Relaxed structures: Fe2Pd4SeS3

In Fe2Pd4SeS3, every Pd atom was replaced by Ni, Cu or Pt. Each began in the structure of Fe2Pd4SeS3, and the atoms and the lattice relaxed within its symmetry.

Fe2Pd4SeS3 (Cm), relaxed in r2SCAN:
{"group": "Cm", "cell": {"a": 11.618, "b": 5.02, "c": 5.763, "beta": 119.08}, "sites": [["Fe", "4b", 0.4942, 0.255, 0.9891], ["Pd", "2a", 0.117, 0.5, 0.7456], ["Pd", "2a", 0.1248, 0, 0.519], ["Pd", "2a", 0.3816, 0, 0.2721], ["Pd", "2a", 0.3876, 0.5, 0.4836], ["S", "2a", 0.1349, 0, 0.9391], ["S", "2a", 0.3593, 0.5, 0.0535], ["S", "2a", 0.3657, 0, 0.6647], ["Se", "2a", 0.1407, 0.5, 0.3442]]}

Fe2Pd4SeS3 (Cm), relaxed in r2SCAN+rVV10:
{"group": "Cm", "cell": {"a": 11.578, "b": 4.994, "c": 5.739, "beta": 119.18}, "sites": [["Fe", "4b", 0.4943, 0.2549, 0.9894], ["Pd", "2a", 0.1167, 0.5, 0.7457], ["Pd", "2a", 0.1243, 0, 0.517], ["Pd", "2a", 0.3816, 0, 0.271], ["Pd", "2a", 0.388, 0.5, 0.4857], ["S", "2a", 0.1356, 0, 0.9395], ["S", "2a", 0.3588, 0.5, 0.0536], ["S", "2a", 0.3647, 0, 0.6635], ["Se", "2a", 0.1417, 0.5, 0.3453]]}

Fe2Ni4SeS3 (Cm), relaxed in PBEsol:
{"group": "Cm", "cell": {"a": 10.805, "b": 4.758, "c": 5.445, "beta": 120.14}, "sites": [["Fe", "4b", 0.4942, 0.2532, 0.9899], ["Ni", "2a", 0.1126, 0.5, 0.7473], ["Ni", "2a", 0.1191, 0, 0.5015], ["Ni", "2a", 0.3838, 0, 0.2673], ["Ni", "2a", 0.3952, 0.5, 0.5029], ["S", "2a", 0.1416, 0, 0.9202], ["S", "2a", 0.353, 0.5, 0.0741], ["S", "2a", 0.3562, 0, 0.6317], ["Se", "2a", 0.1503, 0.5, 0.3752]]}

Fe2Ni4SeS3 (Cm), relaxed in r2SCAN+rVV10:
{"group": "Cm", "cell": {"a": 10.846, "b": 4.783, "c": 5.488, "beta": 120.13}, "sites": [["Fe", "4b", 0.4944, 0.2534, 0.9896], ["Ni", "2a", 0.1137, 0.5, 0.7477], ["Ni", "2a", 0.1198, 0, 0.5044], ["Ni", "2a", 0.3832, 0, 0.2685], ["Ni", "2a", 0.3937, 0.5, 0.4994], ["S", "2a", 0.14, 0, 0.9173], ["S", "2a", 0.3547, 0.5, 0.0766], ["S", "2a", 0.3585, 0, 0.6329], ["Se", "2a", 0.1476, 0.5, 0.3739]]}

Fe2Cu4SeS3 (Cm), relaxed in PBEsol:
{"group": "Cm", "cell": {"a": 11.028, "b": 4.981, "c": 5.546, "beta": 119.99}, "sites": [["Cu", "2a", 0.1169, 0.5, 0.7675], ["Cu", "2a", 0.1194, 0, 0.4847], ["Cu", "2a", 0.3804, 0, 0.2494], ["Cu", "2a", 0.3947, 0.5, 0.5149], ["Fe", "4b", 0.494, 0.2529, 0.9906], ["S", "2a", 0.1337, 0, 0.9122], ["S", "2a", 0.3605, 0.5, 0.0803], ["S", "2a", 0.3624, 0, 0.6399], ["Se", "2a", 0.1441, 0.5, 0.37]]}

Fe2Cu4SeS3 (Cm), relaxed in r2SCAN+rVV10:
{"group": "Cm", "cell": {"a": 11.118, "b": 5.003, "c": 5.581, "beta": 119.75}, "sites": [["Cu", "2a", 0.1206, 0.5, 0.7745], ["Cu", "2a", 0.1215, 0, 0.4854], ["Cu", "2a", 0.3768, 0, 0.2427], ["Cu", "2a", 0.3917, 0.5, 0.5141], ["Fe", "4b", 0.4943, 0.2528, 0.9906], ["S", "2a", 0.1316, 0, 0.9076], ["S", "2a", 0.3628, 0.5, 0.0847], ["S", "2a", 0.3651, 0, 0.6402], ["Se", "2a", 0.1413, 0.5, 0.3696]]}

Fe2Pt4SeS3 (Cm), unstable to distortion according to a learned potential, relaxed in PBEsol:
{"group": "Cm", "cell": {"a": 11.52, "b": 5.068, "c": 5.656, "beta": 119.01}, "sites": [["Fe", "4b", 0.4932, 0.2554, 0.9844], ["Pt", "2a", 0.1198, 0.5, 0.7327], ["Pt", "2a", 0.1272, 0, 0.5349], ["Pt", "2a", 0.3805, 0, 0.2951], ["Pt", "2a", 0.3876, 0.5, 0.4687], ["S", "2a", 0.1433, 0, 0.9568], ["S", "2a", 0.353, 0.5, 0.0374], ["S", "2a", 0.3552, 0, 0.6685], ["Se", "2a", 0.1471, 0.5, 0.3373]]}

Fe2Pt4SeS3 (Cm), unstable to distortion according to a learned potential, relaxed in r2SCAN+rVV10:
{"group": "Cm", "cell": {"a": 11.594, "b": 5.14, "c": 5.735, "beta": 119.31}, "sites": [["Fe", "4b", 0.4942, 0.2556, 0.9788], ["Pt", "2a", 0.1203, 0.5, 0.7168], ["Pt", "2a", 0.1286, 0, 0.5562], ["Pt", "2a", 0.3777, 0, 0.3124], ["Pt", "2a", 0.3858, 0.5, 0.4544], ["S", "2a", 0.1447, 0, 0.968], ["S", "2a", 0.3541, 0, 0.6785], ["S", "2a", 0.3554, 0.5, 0.0306], ["Se", "2a", 0.145, 0.5, 0.3255]]}

Fe2Cu4SeS3 (Cm), held on the lattice of Fe2Pd4SeS3, relaxed in r2SCAN:
{"group": "Cm", "cell": {"a": 11.618, "b": 5.019, "c": 5.763, "beta": 119.08}, "sites": [["Cu", "2a", 0.1246, 0, 0.4935], ["Cu", "2a", 0.126, 0.5, 0.7791], ["Cu", "2a", 0.3831, 0, 0.2596], ["Cu", "2a", 0.3919, 0.5, 0.5064], ["Fe", "4b", 0.4921, 0.2521, 0.9869], ["S", "2a", 0.1233, 0, 0.8986], ["S", "2a", 0.3646, 0.5, 0.0832], ["S", "2a", 0.3667, 0, 0.6449], ["Se", "2a", 0.1356, 0.5, 0.3609]]}

Fe2Cu4SeS3 (Cm), held on the lattice of Fe2Pd4SeS3, relaxed in PBEsol:
{"group": "Cm", "cell": {"a": 11.524, "b": 4.953, "c": 5.688, "beta": 119.29}, "sites": [["Cu", "2a", 0.1209, 0, 0.4907], ["Cu", "2a", 0.1217, 0.5, 0.7716], ["Cu", "2a", 0.3857, 0, 0.2628], ["Cu", "2a", 0.3942, 0.5, 0.5087], ["Fe", "4b", 0.4923, 0.252, 0.9878], ["S", "2a", 0.1264, 0, 0.9047], ["S", "2a", 0.3626, 0.5, 0.0795], ["S", "2a", 0.364, 0, 0.6437], ["Se", "2a", 0.1399, 0.5, 0.3627]]}

Fe2Cu4SeS3 (Cm), held on the lattice of Fe2Pd4SeS3, relaxed in r2SCAN+rVV10:
{"group": "Cm", "cell": {"a": 11.577, "b": 4.993, "c": 5.738, "beta": 119.17}, "sites": [["Cu", "2a", 0.1243, 0, 0.4937], ["Cu", "2a", 0.1257, 0.5, 0.7788], ["Cu", "2a", 0.3792, 0, 0.2521], ["Cu", "2a", 0.3908, 0.5, 0.5072], ["Fe", "4b", 0.4929, 0.2521, 0.9878], ["S", "2a", 0.1259, 0, 0.9023], ["S", "2a", 0.3646, 0.5, 0.0836], ["S", "2a", 0.3666, 0, 0.6437], ["Se", "2a", 0.137, 0.5, 0.3629]]}
